Computed properties of Ni2GaAs (Pmn21)

The starting structure is that of NiSi (Pnma), with Si replaced by equal parts of Ga and As in one ordered arrangement.

PBE: plane-wave DFT, gave the structure
PET-OMat-S: machine-learned potential, relaxed for itself
r2SCAN: meta-GGA DFT, relaxed for itself

Computing times, on virtual CPUs of a shared Intel Xeon (Granite Rapids) server
Method | k-points | One run
PBE | 12×7×7 | 1.7 min on 2 CPUs
r2SCAN | 12×7×7 | 2.2 min on 2 CPUs
PET-OMat-S | n/a | under 1 s on 1 CPU
One run is the wall time to compute the 8-atom cell from scratch, at fixed geometry with those k-points, plus any analysis of its bands, orbitals and charges, which differs between methods.

The density of states is a broadened average over interpolated bands, and can be 20% or more from the value at the Fermi level itself. The properties listed below are for a state with no moment on Ni.

Property | Method and value
Formation energy (eV/atom) | PBE gives −0.332, PET-OMat-S gives −0.318, r2SCAN gives −0.333
Volume per atom (Å³) | PBE gives 13.82, PET-OMat-S gives 13.73, r2SCAN gives 13.38
Bulk modulus (GPa) | PET-OMat-S gives 129
Density of states at E_F (states/eV per atom) | PBE gives 0.41, r2SCAN gives 0.37

It has no band gap in PBE. With 15×10×9 k-points in place of 12×7×7, PBE gives a density of states at E_F of 0.37 states/eV per atom.

At 0 K, PET-OMat-S finds no imaginary vibration in a supercell of 32 atoms.

data_Ni2GaAs
_symmetry_space_group_name_H-M 'Pmn21'
_symmetry_Int_Tables_number 31
_cell_length_a 3.473
_cell_length_b 5.445
_cell_length_c 5.845
_cell_angle_alpha 90
_cell_angle_beta 90
_cell_angle_gamma 90
loop_
_atom_site_label
_atom_site_fract_x
_atom_site_fract_y
_atom_site_fract_z
Ni1 0 0.7692 0.8074
Ni2 0 0.2452 0.6862
Ga1 0 0.4486 0.0899
As1 0 0.9301 0.4165